Relaxed structures: InCu7O4

In InCu7O4, every In atom was replaced by Ag, Au or Tl. Each began in the structure of InCu7O4, and the atoms and the lattice relaxed within its symmetry.

InCu7O4 (P2/m), relaxed in r2SCAN (VASP):
{"group": "P2/m", "cell": {"a": 4.363, "b": 5.83, "c": 6.78, "beta": 99.84}, "sites": [["Cu", "1a", 0, 0, 0], ["Cu", "1b", 0, 0.5, 0], ["Cu", "1f", 0, 0.5, 0.5], ["Cu", "4o", 0.4497, 0.2499, 0.7893], ["In", "1c", 0, 0, 0.5], ["O", "2m", 0.2988, 0, 0.2262], ["O", "2n", 0.1821, 0.5, 0.7706]]}

InCu7O4 (P2/m), relaxed in r2SCAN+rVV10 (VASP):
{"group": "P2/m", "cell": {"a": 4.309, "b": 5.8, "c": 6.8, "beta": 100.02}, "sites": [["Cu", "1a", 0, 0, 0], ["Cu", "1b", 0, 0.5, 0], ["Cu", "1f", 0, 0.5, 0.5], ["Cu", "4o", 0.4516, 0.2507, 0.7894], ["In", "1c", 0, 0, 0.5], ["O", "2m", 0.2953, 0, 0.2288], ["O", "2n", 0.1787, 0.5, 0.7706]]}

AgCu7O4 (P2/m), relaxed in r2SCAN (VASP) (doubtful):
{"group": "P2/m", "cell": {"a": 4.343, "b": 5.823, "c": 6.445, "beta": 97.74}, "sites": [["Ag", "1c", 0, 0, 0.5], ["Cu", "1a", 0, 0, 0], ["Cu", "1b", 0, 0.5, 0], ["Cu", "1f", 0, 0.5, 0.5], ["Cu", "4o", 0.4694, 0.2489, 0.7681], ["O", "2m", 0.2756, 0, 0.243], ["O", "2n", 0.2103, 0.5, 0.7672]]}

AgCu7O4 (P2/m), relaxed in PBE (GPAW):
{"group": "P2/m", "cell": {"a": 4.392, "b": 5.931, "c": 6.532, "beta": 97.42}, "sites": [["Ag", "1c", 0, 0, 0.5], ["Cu", "1a", 0, 0, 0], ["Cu", "1b", 0, 0.5, 0], ["Cu", "1f", 0, 0.5, 0.5], ["Cu", "4o", 0.4696, 0.248, 0.7687], ["O", "2m", 0.2742, 0, 0.2435], ["O", "2n", 0.2124, 0.5, 0.7665]]}

AgCu7O4 (P2/m), relaxed in r2SCAN+rVV10 (VASP):
{"group": "P2/m", "cell": {"a": 4.291, "b": 5.799, "c": 6.469, "beta": 98.39}, "sites": [["Ag", "1c", 0, 0, 0.5], ["Cu", "1a", 0, 0, 0], ["Cu", "1b", 0, 0.5, 0], ["Cu", "1f", 0, 0.5, 0.5], ["Cu", "4o", 0.471, 0.2495, 0.7684], ["O", "2m", 0.273, 0, 0.2459], ["O", "2n", 0.2081, 0.5, 0.7684]]}

AuCu7O4 (P2/m), relaxed in r2SCAN (VASP) (doubtful):
{"group": "P2/m", "cell": {"a": 4.301, "b": 5.979, "c": 6.272, "beta": 91.92}, "sites": [["Au", "1c", 0, 0, 0.5], ["Cu", "1a", 0, 0, 0], ["Cu", "1b", 0, 0.5, 0], ["Cu", "1f", 0, 0.5, 0.5], ["Cu", "4o", 0.4778, 0.2503, 0.7626], ["O", "2m", 0.2697, 0, 0.2352], ["O", "2n", 0.227, 0.5, 0.7553]]}

AuCu7O4 (P2/m), relaxed in PBE (GPAW):
{"group": "P2/m", "cell": {"a": 4.38, "b": 6.072, "c": 6.354, "beta": 92.53}, "sites": [["Au", "1c", 0, 0, 0.5], ["Cu", "1a", 0, 0, 0], ["Cu", "1b", 0, 0.5, 0], ["Cu", "1f", 0, 0.5, 0.5], ["Cu", "4o", 0.4752, 0.2494, 0.7632], ["O", "2m", 0.2724, 0, 0.2356], ["O", "2n", 0.227, 0.5, 0.7568]]}

AuCu7O4 (P2/m), relaxed in r2SCAN+rVV10 (VASP):
{"group": "P2/m", "cell": {"a": 4.29, "b": 5.96, "c": 6.239, "beta": 91.72}, "sites": [["Au", "1c", 0, 0, 0.5], ["Cu", "1a", 0, 0, 0], ["Cu", "1b", 0, 0.5, 0], ["Cu", "1f", 0, 0.5, 0.5], ["Cu", "4o", 0.4783, 0.2505, 0.7624], ["O", "2m", 0.2702, 0, 0.2346], ["O", "2n", 0.2275, 0.5, 0.7548]]}

TlCu7O4 (P2/m), relaxed in PBE (GPAW):
{"group": "P2/m", "cell": {"a": 4.406, "b": 5.993, "c": 6.991, "beta": 101.14}, "sites": [["Cu", "1a", 0, 0, 0], ["Cu", "1b", 0, 0.5, 0], ["Cu", "1f", 0, 0.5, 0.5], ["Cu", "4o", 0.4438, 0.2528, 0.7992], ["O", "2m", 0.3179, 0, 0.2179], ["O", "2n", 0.1728, 0.5, 0.7695], ["Tl", "1c", 0, 0, 0.5]]}

TlCu7O4 (P2/m), relaxed in PBEsol (VASP):
{"group": "P2/m", "cell": {"a": 4.28, "b": 5.827, "c": 6.928, "beta": 101.39}, "sites": [["Cu", "1a", 0, 0, 0], ["Cu", "1b", 0, 0.5, 0], ["Cu", "1f", 0, 0.5, 0.5], ["Cu", "4o", 0.4412, 0.2538, 0.801], ["O", "2m", 0.3166, 0, 0.219], ["O", "2n", 0.1616, 0.5, 0.7688], ["Tl", "1c", 0, 0, 0.5]]}

TlCu7O4 (P2/m), relaxed in r2SCAN+rVV10 (VASP):
{"group": "P2/m", "cell": {"a": 4.266, "b": 5.889, "c": 6.913, "beta": 100.63}, "sites": [["Cu", "1a", 0, 0, 0], ["Cu", "1b", 0, 0.5, 0], ["Cu", "1f", 0, 0.5, 0.5], ["Cu", "4o", 0.4429, 0.2547, 0.7987], ["O", "2m", 0.318, 0, 0.2165], ["O", "2n", 0.1656, 0.5, 0.7679], ["Tl", "1c", 0, 0, 0.5]]}
